Relaxed structures: WMoN2

Films of WMoN2 with (11-20) faces were cut to different thicknesses. Each has the bulk's composition, and bare surfaces. The in-plane lattice was held at the bulk's, and all atoms relaxed.

WMoN2 (P3m1), relaxed in LDA:
{"group": "P3m1", "cell": {"a": 2.897, "c": 6.249}, "sites": [["Mo", "1a", 0, 0, 0.8467], ["N", "1a", 0, 0, 0.5307], ["N", "1c", "2/3", "1/3", 0.0296], ["W", "1c", "2/3", "1/3", 0.3429]]}

The (11-20) surface of WMoN2 (P3m1), 4.3 Å film, relaxed in LDA:
12
Lattice="6.2488 0 0 0 5.0171 0 0 0 15.8966" pbc="T T F"
N 6.062 0.833 6.38
N 2.944 4.206 6.428
W 4.2 0.722 6.731
Mo 1.048 4.309 6.756
Mo 0.864 1.584 7.948
N 2.845 1.714 7.948
N 5.973 3.266 7.948
W 3.989 3.399 7.948
Mo 1.048 4.309 9.141
W 4.2 0.722 9.166
N 6.062 0.833 9.516
N 2.944 4.206 9.468

The (11-20) surface of WMoN2 (P3m1), 5.8 Å film, relaxed in LDA:
16
Lattice="6.2488 0 0 0 5.0171 0 0 0 17.345" pbc="T T F"
N 6.071 0.787 6.382
N 2.922 4.279 6.47
Mo 1.041 4.324 6.742
W 4.216 0.719 6.776
N 2.874 1.699 7.903
N 6.027 3.293 7.876
W 4.057 3.354 7.946
Mo 0.91 1.613 7.967
W 4.057 0.845 9.399
Mo 0.91 4.121 9.378
N 2.874 4.207 9.442
N 6.027 0.785 9.469
Mo 1.041 1.815 10.603
W 4.216 3.228 10.569
N 2.922 1.771 10.875
N 6.071 3.296 10.963

The (11-20) surface of WMoN2 (P3m1), 7.2 Å film, relaxed in LDA:
20
Lattice="6.2488 0 0 0 5.0171 0 0 0 18.7933" pbc="T T F"
N 6.032 0.809 6.34
N 2.908 4.225 6.386
W 4.164 0.687 6.709
Mo 1.013 4.342 6.709
Mo 0.921 1.593 7.891
N 2.923 1.709 7.921
N 6.053 3.299 7.925
W 4.064 3.407 7.894
W 4.107 0.846 9.397
N 6.105 0.899 9.397
N 2.972 4.117 9.397
Mo 0.959 4.168 9.397
Mo 0.921 1.593 10.903
N 2.923 1.709 10.872
N 6.053 3.299 10.868
W 4.064 3.407 10.9
W 4.164 0.687 12.084
Mo 1.013 4.342 12.084
N 2.908 4.225 12.408
N 6.032 0.809 12.453

The (11-20) surface of WMoN2 (P3m1), 8.7 Å film, relaxed in LDA:
24
Lattice="6.2488 0 0 0 5.0171 0 0 0 20.2416" pbc="T T F"
N 6.021 0.829 6.355
N 2.901 4.202 6.4
W 4.158 0.673 6.726
Mo 1.012 4.349 6.726
Mo 0.878 1.609 7.91
N 2.886 1.687 7.905
N 6.026 3.321 7.921
W 4.032 3.382 7.909
Mo 1.008 4.184 9.33
W 4.147 0.848 9.357
N 2.991 4.145 9.429
N 6.119 0.875 9.46
N 2.991 1.636 10.813
N 6.119 3.383 10.782
Mo 1.008 1.676 10.912
W 4.147 3.357 10.884
N 6.026 0.812 12.321
W 4.032 0.873 12.333
Mo 0.878 4.117 12.332
N 2.886 4.196 12.337
Mo 1.012 1.84 13.516
W 4.158 3.182 13.515
N 2.901 1.694 13.841
N 6.021 3.337 13.886
